Relaxed structures: HfC

In HfC, one Hf atom in 16 was replaced by Li or Ga. All runs used one cell of 32 atoms, in which the atoms and the lattice relaxed.

HfC (Fm-3m), relaxed in AM05 (VASP):
{"group": "Fm-3m", "cell": {"a": 4.599}, "sites": [["C", "4b", 0, 0, 0.5], ["Hf", "4a", 0, 0, 0]]}

HfC (Fm-3m), relaxed in r2SCAN-L (VASP):
{"group": "Fm-3m", "cell": {"a": 4.639}, "sites": [["C", "4b", 0, 0, 0.5], ["Hf", "4a", 0, 0, 0]]}

HfC (Fm-3m), relaxed in r2SCAN+D3(BJ) (our DFT code):
{"group": "Fm-3m", "cell": {"a": 4.627}, "sites": [["C", "4b", 0, 0, 0.5], ["Hf", "4a", 0, 0, 0]]}

Li substituting for Hf in HfC (Fm-3m), 1 in 16, relaxed in r2SCAN (our DFT code):
{"group": "Im-3m", "cell": {"a": 9.275}, "sites": [["C", "8c", 0.25, 0.25, 0.25], ["C", "12d", 0, 0.25, 0.5], ["C", "12e", 0, 0, 0.2584], ["Hf", "6b", 0, 0, 0.5], ["Hf", "24h", 0, 0.2482, 0.2482], ["Li", "2a", 0, 0, 0]]}

Li substituting for Hf in HfC (Fm-3m), 1 in 16, relaxed in PBEsol (our DFT code):
{"group": "Im-3m", "cell": {"a": 9.207}, "sites": [["C", "8c", 0.25, 0.25, 0.25], ["C", "12d", 0, 0.25, 0.5], ["C", "12e", 0, 0, 0.2575], ["Hf", "6b", 0, 0, 0.5], ["Hf", "24h", 0, 0.2484, 0.2484], ["Li", "2a", 0, 0, 0]]}

Li substituting for Hf in HfC (Fm-3m), 1 in 16, relaxed in r2SCAN-L (VASP):
{"group": "Im-3m", "cell": {"a": 9.272}, "sites": [["C", "8c", 0.25, 0.25, 0.25], ["C", "12d", 0, 0.25, 0.5], ["C", "12e", 0, 0, 0.2579], ["Hf", "6b", 0, 0, 0.5], ["Hf", "24h", 0, 0.2482, 0.2482], ["Li", "2a", 0, 0, 0]]}

Li substituting for Hf in HfC (Fm-3m), 1 in 16, relaxed in HSE06 (our DFT code):
{"group": "Im-3m", "cell": {"a": 9.277}, "sites": [["C", "8c", 0.25, 0.25, 0.25], ["C", "12d", 0, 0.25, 0.5], ["C", "12e", 0, 0, 0.2585], ["Hf", "6b", 0, 0, 0.5], ["Hf", "24h", 0, 0.2482, 0.2482], ["Li", "2a", 0, 0, 0]]}

Ga substituting for Hf in HfC (Fm-3m), 1 in 16, relaxed in r2SCAN (our DFT code):
{"group": "Im-3m", "cell": {"a": 9.266}, "sites": [["C", "8c", 0.25, 0.25, 0.25], ["C", "12d", 0, 0.25, 0.5], ["C", "12e", 0, 0, 0.2521], ["Ga", "2a", 0, 0, 0], ["Hf", "6b", 0, 0, 0.5], ["Hf", "24h", 0, 0.2488, 0.2488]]}

Ga substituting for Hf in HfC (Fm-3m), 1 in 16, relaxed in PBEsol (our DFT code):
{"group": "Im-3m", "cell": {"a": 9.201}, "sites": [["C", "8c", 0.25, 0.25, 0.25], ["C", "12d", 0, 0.25, 0.5], ["C", "12e", 0, 0, 0.2519], ["Ga", "2a", 0, 0, 0], ["Hf", "6b", 0, 0, 0.5], ["Hf", "24h", 0, 0.249, 0.249]]}

Ga substituting for Hf in HfC (Fm-3m), 1 in 16, relaxed in AM05 (VASP):
{"group": "Im-3m", "cell": {"a": 9.184}, "sites": [["C", "8c", 0.25, 0.25, 0.25], ["C", "12d", 0, 0.25, 0.5], ["C", "12e", 0, 0, 0.2519], ["Ga", "2a", 0, 0, 0], ["Hf", "6b", 0, 0, 0.5], ["Hf", "24h", 0, 0.249, 0.249]]}

Ga substituting for Hf in HfC (Fm-3m), 1 in 16, relaxed in r2SCAN-L (VASP):
{"group": "Im-3m", "cell": {"a": 9.264}, "sites": [["C", "8c", 0.25, 0.25, 0.25], ["C", "12d", 0, 0.25, 0.5], ["C", "12e", 0, 0, 0.2522], ["Ga", "2a", 0, 0, 0], ["Hf", "6b", 0, 0, 0.5], ["Hf", "24h", 0, 0.2489, 0.2489]]}

Ga substituting for Hf in HfC (Fm-3m), 1 in 16, relaxed in r2SCAN+D3(BJ) (our DFT code):
{"group": "Im-3m", "cell": {"a": 9.238}, "sites": [["C", "8c", 0.25, 0.25, 0.25], ["C", "12d", 0, 0.25, 0.5], ["C", "12e", 0, 0, 0.2519], ["Ga", "2a", 0, 0, 0], ["Hf", "6b", 0, 0, 0.5], ["Hf", "24h", 0, 0.2488, 0.2488]]}

Ga substituting for Hf in HfC (Fm-3m), 1 in 16, relaxed in HSE06 (our DFT code):
{"group": "Im-3m", "cell": {"a": 9.267}, "sites": [["C", "8c", 0.25, 0.25, 0.25], ["C", "12d", 0, 0.25, 0.5], ["C", "12e", 0, 0, 0.2521], ["Ga", "2a", 0, 0, 0], ["Hf", "6b", 0, 0, 0.5], ["Hf", "24h", 0, 0.2488, 0.2488]]}
